Magnetic moments of Pb7Bi2VO12 (C2)

The starting structure is that of Ca7CuPt2O12 (C2), with Cu replaced by V, Ca replaced by Pb, and Pt replaced by Bi.

Method
VASP relaxed the atoms and the lattice in PBE+U, with PBE PAW potentials (O, V_pv, Pb_d, Bi), a 520 eV cutoff, Gaussian smearing of 0.05 eV, U = 3.25 eV on V d and 3×3×4 k-points along the computed cell's own vectors. r2SCAN was run once at that geometry, with no U, from the same starting spins. The spins are collinear and spin–orbit coupling is left out, so no moment has an orbital part. An atom's moment is the part within a sphere round it, so the atoms' moments needn't add up to the cell's. In a test, such moments on V to Ni lay typically 0.2 to 0.4 μB from measured ordered moments.

Computing times, on virtual CPUs of a shared server
Method | k-points | Work | Runs | Total CPU time
PBE+U (VASP) | 3×3×4 | 1 cell of 22 atoms, relaxed | 10 | 8.7 h
r2SCAN (VASP) | 3×3×4 | 1 cell of 22 atoms, fixed geometry | 1 | 77 min
A total includes any relaxation, mostly from another method's geometry, and further runs for band edges, spin states, other properties or references, whose cells and meshes can differ.

A machine-learned potential finds that the relaxed structure, once disturbed, distorts and gains about 13 meV per atom or more. The atoms moved far, or the cell changed much in shape, as it relaxed. So its bonds may not be those of the starting structure. The PBE+U formation energy is against the pure elements, each relaxed by the same method but with no U on V. It includes the fitted corrections of Wang et al. (2021) that the Materials Project uses: −0.687 eV for each O and −1.700 eV for each V. In a test on known compounds, such values lay typically 0.05 eV per atom from measured enthalpies, and over 0.18 in one case of ten. It doesn't show whether the crystal is stable against other compounds.

Results
Net spin moment of the 22-atom cell: PBE+U gives 1.00 μB, r2SCAN gives 1.00 μB
Formation energy: PBE+U gives −1.535 eV/atom
Volume: PBE+U gives 21.72 Å³ per atom

In PBE+U the state given has parallel spins, and a gap at the computed k-points. Its spins started with sizes of 3 μB on V. The crystal was relaxed from a start with parallel spins. No other order was tried, so the true one is left open. The relaxation kept the symmetry of the atoms and their starting spins. Any distortions of under 0.02 Å were then averaged out.

Structure
The crystal is monoclinic (C2). Its 22-atom cell in POSCAR format:
Pb7Bi2VO12
1.0
5.8256 -6.6035 -0.4355
5.8256 6.6035 -0.4355
-0.7563 0 6.2663
O V Pb Bi
12 1 7 2
Direct
0.7321 0.5183 0.4721
0.5839 0.8193 0.3199
0.4817 0.2679 0.5279
0.5304 0.9897 0.8766
0.0103 0.4696 0.1234
0.3781 0.4844 0.2757
0.1742 0.0342 0.6969
0.1807 0.4161 0.6801
0.5156 0.6219 0.7243
0.2924 0.9388 0.1845
0.0612 0.7076 0.8155
0.9658 0.8258 0.3031
0.5285 0.4715 0.5
0.051 0.949 0
0.6749 0.8387 0.686
0.37 0.2104 0.8209
0.1899 0.8101 0.5
0.1613 0.3251 0.314
0.3439 0.6561 0
0.7896 0.63 0.1791
0.9665 0.47 0.7765
0.53 0.0335 0.2235

Spin moments in μB, in the same order of atoms:
PBE+U: −0.02 0.00 −0.02 0.00 0.00 −0.02 0.00 0.00 −0.02 0.00 0.00 0.00 0.97 0.00 0.01 0.00 0.00 0.01 0.00 0.00 0.00 0.00
r2SCAN: −0.02 0.00 −0.02 0.00 0.00 −0.02 0.00 0.00 −0.02 0.00 0.00 0.00 0.91 0.00 0.01 0.01 0.00 0.01 0.00 0.01 0.00 0.00